Mg6Ga5Al (Immm)

The starting structure is a calculated one from the Alexandria database (agm006100842).

Method
We optimised the atoms and lattice with plane-wave r2SCAN in our DFT code, keeping the symmetry. For comparison we relaxed it with PBEsol (our DFT code) and the machine-learned potential MACE-MPA-0.

Computing times, on virtual CPUs of a shared AMD EPYC server
Method | k-points | One run
r2SCAN (our DFT code) | 8×8×8 | 2.5 min on 1 CPU
r2SCAN (VASP) | 8×8×8 | not given
PBEsol (our DFT code) | 8×8×8 | 95 s on 1 CPU
r2SCAN+D3(BJ)+SOC (our DFT code) | 8×8×8 | 1.7 min on 4 CPUs
SCAN+rVV10 (VASP) | 8×8×8 | not given
HSE06 (our DFT code) | 8×8×8 | 75 s on 16 CPUs
MACE-MPA-0 | n/a | under 1 s on 1 CPU
One run is the wall time to compute the 12-atom cell from scratch, at fixed geometry with those k-points, plus any analysis of its bands, orbitals and charges, which differs between methods.

The density of states is a broadened average over interpolated bands, and can be 20% or more from the value at the Fermi level itself.

Structure
The crystal is orthorhombic (Immm). Its primitive cell in extended XYZ format, in Å:
12
Lattice="-4.2475 0 0 -2.1237 4.0795 -6.3934 2.1237 -4.0795 -6.3934" pbc="T T T"
Mg -2.124 -2.152 -6.393
Mg -2.124 2.152 -6.393
Mg -4.247 2.097 -8.538
Mg 0 -2.097 -4.249
Mg 0 -2.097 -8.538
Mg -4.247 2.097 -4.249
Al 0 0 -6.393
Ga -2.124 0 0
Ga 0 0 -10.561
Ga 0 0 -2.226
Ga -2.124 0 -8.362
Ga -2.124 0 -4.425

Stability
At 0 K, PBEsol finds no imaginary vibration at the zone centre.

Properties
Formation energy (eV/atom): r2SCAN gives −0.106, PBEsol gives −0.121, MACE-MPA-0 gives −0.118
Volume per atom (Å³): r2SCAN gives 18.46, PBEsol gives 18.48, MACE-MPA-0 gives 19.35
Bulk modulus (GPa): PBEsol gives 53, MACE-MPA-0 gives 44
Density of states within 0.4 eV of E_F (states/eV per atom): r2SCAN gives 0.32, PBEsol gives 0.35
Shear modulus (GPa): PBEsol gives 27, MACE-MPA-0 gives 18
Debye temperature from elasticity (K): PBEsol gives 331, MACE-MPA-0 gives 276
Highest phonon at Γ (cm⁻¹): PBEsol gives 269, MACE-MPA-0 gives 231

It has no band gap in r2SCAN. It has none in HSE06 either.